Relaxed structures: In6N2P3As

In In6N2P3As, one P atom in 9 (site 1 of 3) was replaced by Ge or Se. All runs used one cell of 36 atoms, in which the atoms and the lattice relaxed.

In6N2P3As (P3m1), relaxed in SG4 (VASP):
{"group": "P3m1", "cell": {"a": 3.955, "c": 19.655}, "sites": [["As", "1b", "1/3", "2/3", 0.204], ["In", "1b", "1/3", "2/3", 0.0091], ["In", "1b", "1/3", "2/3", 0.3372], ["In", "1b", "1/3", "2/3", 0.6522], ["In", "1c", "2/3", "1/3", 0.1455], ["In", "1c", "2/3", "1/3", 0.5161], ["In", "1c", "2/3", "1/3", 0.8305], ["N", "1b", "1/3", "2/3", 0.542], ["N", "1c", "2/3", "1/3", 0.036], ["P", "1b", "1/3", "2/3", 0.8797], ["P", "1c", "2/3", "1/3", 0.3859], ["P", "1c", "2/3", "1/3", 0.7019]]}

In6N2P3As (P3m1), relaxed in r2SCAN+rVV10 (our DFT code):
{"group": "P3m1", "cell": {"a": 3.964, "c": 19.682}, "sites": [["As", "1c", "2/3", "1/3", 0.7963], ["In", "1b", "1/3", "2/3", 0.1693], ["In", "1b", "1/3", "2/3", 0.4845], ["In", "1b", "1/3", "2/3", 0.8539], ["In", "1c", "2/3", "1/3", 0.3478], ["In", "1c", "2/3", "1/3", 0.6633], ["In", "1c", "2/3", "1/3", 0.9908], ["N", "1b", "1/3", "2/3", 0.9633], ["N", "1c", "2/3", "1/3", 0.458], ["P", "1b", "1/3", "2/3", 0.2981], ["P", "1b", "1/3", "2/3", 0.6146], ["P", "1c", "2/3", "1/3", 0.1202]]}

Ge substituting for P (site 1 of 3) in In6N2P3As (P3m1), 1 in 9, relaxed in r2SCAN (our DFT code):
{"group": "P31m", "cell": {"a": 6.888, "c": 19.872}, "sites": [["As", "3c", 0, 0.6681, 0.7961], ["Ge", "1a", 0, 0, 0.2952], ["In", "1a", 0, 0, 0.1657], ["In", "1a", 0, 0, 0.4843], ["In", "1a", 0, 0, 0.8543], ["In", "2b", "1/3", "2/3", 0.1689], ["In", "2b", "1/3", "2/3", 0.4873], ["In", "2b", "1/3", "2/3", 0.8528], ["In", "3c", 0, 0.6647, 0.9899], ["In", "3c", 0, 0.6655, 0.3504], ["In", "3c", 0, 0.6682, 0.6639], ["N", "1a", 0, 0, 0.9628], ["N", "2b", "1/3", "2/3", 0.9614], ["N", "3c", 0, 0.6618, 0.4597], ["P", "1a", 0, 0, 0.6141], ["P", "2b", "1/3", "2/3", 0.2977], ["P", "2b", "1/3", "2/3", 0.6163], ["P", "3c", 0, 0.6645, 0.1183]]}

Ge substituting for P (site 1 of 3) in In6N2P3As (P3m1), 1 in 9, relaxed in PBEsol (our DFT code):
{"group": "P31m", "cell": {"a": 6.849, "c": 19.838}, "sites": [["As", "3c", 0, 0.6682, 0.7959], ["Ge", "1a", 0, 0, 0.2942], ["In", "1a", 0, 0, 0.1647], ["In", "1a", 0, 0, 0.4841], ["In", "1a", 0, 0, 0.8549], ["In", "2b", "1/3", "2/3", 0.1692], ["In", "2b", "1/3", "2/3", 0.4872], ["In", "2b", "1/3", "2/3", 0.8532], ["In", "3c", 0, 0.6645, 0.9896], ["In", "3c", 0, 0.6657, 0.3509], ["In", "3c", 0, 0.6684, 0.6639], ["N", "1a", 0, 0, 0.9633], ["N", "2b", "1/3", "2/3", 0.9617], ["N", "3c", 0, 0.662, 0.4599], ["P", "1a", 0, 0, 0.6138], ["P", "2b", "1/3", "2/3", 0.2976], ["P", "2b", "1/3", "2/3", 0.6161], ["P", "3c", 0, 0.6637, 0.118]]}

Ge substituting for P (site 1 of 3) in In6N2P3As (P3m1), 1 in 9, relaxed in SG4 (VASP):
{"group": "P31m", "cell": {"a": 6.835, "c": 19.828}, "sites": [["As", "3c", 0, 0.6685, 0.7956], ["Ge", "1a", 0, 0, 0.2938], ["In", "1a", 0, 0, 0.1643], ["In", "1a", 0, 0, 0.4836], ["In", "1a", 0, 0, 0.8555], ["In", "2b", "1/3", "2/3", 0.1695], ["In", "2b", "1/3", "2/3", 0.4871], ["In", "2b", "1/3", "2/3", 0.8535], ["In", "3c", 0, 0.6643, 0.9895], ["In", "3c", 0, 0.6657, 0.3512], ["In", "3c", 0, 0.6687, 0.6637], ["N", "1a", 0, 0, 0.9639], ["N", "2b", "1/3", "2/3", 0.962], ["N", "3c", 0, 0.662, 0.4602], ["P", "1a", 0, 0, 0.6132], ["P", "2b", "1/3", "2/3", 0.2976], ["P", "2b", "1/3", "2/3", 0.6159], ["P", "3c", 0, 0.6632, 0.1179]]}

Ge substituting for P (site 1 of 3) in In6N2P3As (P3m1), 1 in 9, relaxed in r2SCAN+rVV10 (our DFT code):
{"group": "P31m", "cell": {"a": 6.856, "c": 19.822}, "sites": [["As", "3c", 0, 0.6681, 0.7959], ["Ge", "1a", 0, 0, 0.295], ["In", "1a", 0, 0, 0.1657], ["In", "1a", 0, 0, 0.4842], ["In", "1a", 0, 0, 0.8545], ["In", "2b", "1/3", "2/3", 0.1691], ["In", "2b", "1/3", "2/3", 0.4872], ["In", "2b", "1/3", "2/3", 0.8529], ["In", "3c", 0, 0.6647, 0.9898], ["In", "3c", 0, 0.6657, 0.3506], ["In", "3c", 0, 0.6683, 0.664], ["N", "1a", 0, 0, 0.9631], ["N", "2b", "1/3", "2/3", 0.9616], ["N", "3c", 0, 0.662, 0.4599], ["P", "1a", 0, 0, 0.6138], ["P", "2b", "1/3", "2/3", 0.2977], ["P", "2b", "1/3", "2/3", 0.6161], ["P", "3c", 0, 0.6643, 0.118]]}

Se substituting for P (site 1 of 3) in In6N2P3As (P3m1), 1 in 9, relaxed in r2SCAN (our DFT code):
{"group": "P31m", "cell": {"a": 6.923, "c": 19.833}, "sites": [["As", "3c", 0, 0.6677, 0.7976], ["In", "1a", 0, 0, 0.1556], ["In", "1a", 0, 0, 0.4871], ["In", "1a", 0, 0, 0.8535], ["In", "2b", "1/3", "2/3", 0.1676], ["In", "2b", "1/3", "2/3", 0.4888], ["In", "2b", "1/3", "2/3", 0.8521], ["In", "3c", 0, 0.6507, 0.3525], ["In", "3c", 0, 0.6646, 0.9864], ["In", "3c", 0, 0.6678, 0.6654], ["N", "1a", 0, 0, 0.9632], ["N", "2b", "1/3", "2/3", 0.9618], ["N", "3c", 0, 0.6676, 0.4597], ["P", "1a", 0, 0, 0.6163], ["P", "2b", "1/3", "2/3", 0.2971], ["P", "2b", "1/3", "2/3", 0.6176], ["P", "3c", 0, 0.6603, 0.1181], ["Se", "1a", 0, 0, 0.295]]}

Se substituting for P (site 1 of 3) in In6N2P3As (P3m1), 1 in 9, relaxed in PBEsol (our DFT code):
{"group": "P31m", "cell": {"a": 6.891, "c": 19.76}, "sites": [["As", "3c", 0, 0.6677, 0.7974], ["In", "1a", 0, 0, 0.1558], ["In", "1a", 0, 0, 0.4869], ["In", "1a", 0, 0, 0.8538], ["In", "2b", "1/3", "2/3", 0.1678], ["In", "2b", "1/3", "2/3", 0.4885], ["In", "2b", "1/3", "2/3", 0.8524], ["In", "3c", 0, 0.6511, 0.3525], ["In", "3c", 0, 0.6647, 0.9864], ["In", "3c", 0, 0.6678, 0.6653], ["N", "1a", 0, 0, 0.9637], ["N", "2b", "1/3", "2/3", 0.9622], ["N", "3c", 0, 0.6676, 0.4599], ["P", "1a", 0, 0, 0.6161], ["P", "2b", "1/3", "2/3", 0.297], ["P", "2b", "1/3", "2/3", 0.6174], ["P", "3c", 0, 0.6599, 0.1179], ["Se", "1a", 0, 0, 0.2947]]}

Se substituting for P (site 1 of 3) in In6N2P3As (P3m1), 1 in 9, relaxed in SG4 (VASP):
{"group": "P31m", "cell": {"a": 6.879, "c": 19.74}, "sites": [["As", "3c", 0, 0.6679, 0.7973], ["In", "1a", 0, 0, 0.1553], ["In", "1a", 0, 0, 0.4867], ["In", "1a", 0, 0, 0.8543], ["In", "2b", "1/3", "2/3", 0.1679], ["In", "2b", "1/3", "2/3", 0.4883], ["In", "2b", "1/3", "2/3", 0.8527], ["In", "3c", 0, 0.6511, 0.3526], ["In", "3c", 0, 0.6646, 0.9863], ["In", "3c", 0, 0.6678, 0.6652], ["N", "1a", 0, 0, 0.9643], ["N", "2b", "1/3", "2/3", 0.9626], ["N", "3c", 0, 0.6677, 0.4601], ["P", "1a", 0, 0, 0.6158], ["P", "2b", "1/3", "2/3", 0.297], ["P", "2b", "1/3", "2/3", 0.6172], ["P", "3c", 0, 0.6595, 0.1178], ["Se", "1a", 0, 0, 0.2944]]}

Se substituting for P (site 1 of 3) in In6N2P3As (P3m1), 1 in 9, relaxed in r2SCAN+rVV10 (our DFT code):
{"group": "P31m", "cell": {"a": 6.892, "c": 19.778}, "sites": [["As", "3c", 0, 0.6678, 0.7974], ["In", "1a", 0, 0, 0.1556], ["In", "1a", 0, 0, 0.487], ["In", "1a", 0, 0, 0.8537], ["In", "2b", "1/3", "2/3", 0.1678], ["In", "2b", "1/3", "2/3", 0.4887], ["In", "2b", "1/3", "2/3", 0.8523], ["In", "3c", 0, 0.6511, 0.3526], ["In", "3c", 0, 0.6646, 0.9864], ["In", "3c", 0, 0.6679, 0.6655], ["N", "1a", 0, 0, 0.9635], ["N", "2b", "1/3", "2/3", 0.962], ["N", "3c", 0, 0.6677, 0.4599], ["P", "1a", 0, 0, 0.6161], ["P", "2b", "1/3", "2/3", 0.297], ["P", "2b", "1/3", "2/3", 0.6174], ["P", "3c", 0, 0.66, 0.1178], ["Se", "1a", 0, 0, 0.2946]]}

Se substituting for P (site 1 of 3) in In6N2P3As (P3m1), 1 in 9, relaxed in HSE06 (our DFT code):
{"group": "P31m", "cell": {"a": 6.915, "c": 19.807}, "sites": [["As", "3c", 0, 0.6677, 0.7978], ["In", "1a", 0, 0, 0.1556], ["In", "1a", 0, 0, 0.4868], ["In", "1a", 0, 0, 0.8537], ["In", "2b", "1/3", "2/3", 0.1677], ["In", "2b", "1/3", "2/3", 0.4886], ["In", "2b", "1/3", "2/3", 0.8523], ["In", "3c", 0, 0.6508, 0.3525], ["In", "3c", 0, 0.6645, 0.9866], ["In", "3c", 0, 0.6678, 0.6653], ["N", "1a", 0, 0, 0.9632], ["N", "2b", "1/3", "2/3", 0.9618], ["N", "3c", 0, 0.6674, 0.4594], ["P", "1a", 0, 0, 0.6163], ["P", "2b", "1/3", "2/3", 0.297], ["P", "2b", "1/3", "2/3", 0.6177], ["P", "3c", 0, 0.6603, 0.1181], ["Se", "1a", 0, 0, 0.2948]]}
